Trigonal BaCoAsO6 from first principles

This crystal was built from BaRhSbO6 (P312) by replacing Sb by As, then replacing Rh by Co.

How was it computed?
HSE06: hybrid DFT (our DFT code), gave the structure
r2SCAN: meta-GGA DFT (our DFT code), relaxed for itself
PBEsol+SOC: plane-wave DFT (VASP), at the HSE06 geometry

Computing times, on virtual CPUs of a shared AMD EPYC server
Method | k-points | One run
HSE06 (our DFT code) | 6×6×4 | 70 s on 4 CPUs
r2SCAN (our DFT code) | 6×6×4 | 56 s on 1 CPU
PBEsol+SOC (VASP) | 6×6×4 | not given
r2SCAN+rVV10 (our DFT code) | 6×6×4 | 46 s on 1 CPU
HISS (our DFT code) | 4×4×3 | 1.8 min on 1 CPU
One run is the wall time to compute the 9-atom cell from scratch, at fixed geometry with those k-points, plus any analysis of its bands, orbitals and charges, which differs between methods. Semilocal runs correct the energies, forces and stresses of HISS (our DFT code) for a coarse k-mesh, and a single run's time leaves them out.

Bulk BaCoAsO6 was computed with parallel spins. At its relaxed geometry under PBEsol, the lower of two antiparallel starts ends within 15 meV per magnetic atom, so the true order is left open. That test may not hold for HSE06, which finds much larger moments.

What does the calculation predict?
Band gap (eV): HSE06 gives 2.12, r2SCAN gives 0.33, PBEsol+SOC gives 0.00
Formation energy (eV/atom): HSE06 gives −1.477, r2SCAN gives −1.673
Spin moment per atom (μB): HSE06 gives 0.22, r2SCAN gives 0.22, PBEsol+SOC gives 0.22
Volume per atom (Å³): HSE06 gives 13.29, r2SCAN gives 13.38

The hybrid HISS in our DFT code disagrees on the band gap, giving 2.99 eV. PBEsol+DMFT in the program w2dynamics has no result, as its Monte Carlo chains stayed in different states.

What is known of its stability?
At 0 K, HSE06 finds no imaginary vibration at the zone centre.

Where are the atoms?
The crystal is trigonal (P312). Its primitive cell in extended XYZ format, in Å:
9
Lattice="4.8914 0 0 -2.4457 4.2361 0 0 0 5.7712" pbc="T T T"
O 3.918 1.674 1.845
O 1.483 2.556 1.845
O 1.936 0.007 1.845
O 2.955 0.007 3.926
O 0.974 1.674 3.926
O 3.408 2.556 3.926
Co 0 2.824 2.886
As 2.446 1.412 2.886
Ba 0 0 0